Relaxed structures: Fe2PtNi

Films of Fe2PtNi with (110) faces were cut to different thicknesses. Each has the bulk's composition, and bare surfaces. Indices refer to the conventional cell of the ordered crystal (Pmmm). On the tetragonal axes of the simpler crystal in which Ni and Pt aren't told apart, (110) is of the type {101}. The in-plane lattice was held at the bulk's, and all atoms relaxed.

The (110) surface of Fe2PtNi (Pmmm), 4.3 Å film, spin-polarized, relaxed in PBE (Quantum ESPRESSO):
8
Lattice="5.243 0 0 0 4.5215 0 0 0 15.1495" pbc="T T F"
Pt 2.622 0.913 6.524
Fe 1.236 3.147 6.465
Fe 4.007 3.147 6.465
Ni 0 0.885 6.632
Ni 0 3.498 8.517
Pt 2.622 3.47 8.626
Fe 1.236 1.237 8.685
Fe 4.007 1.237 8.685
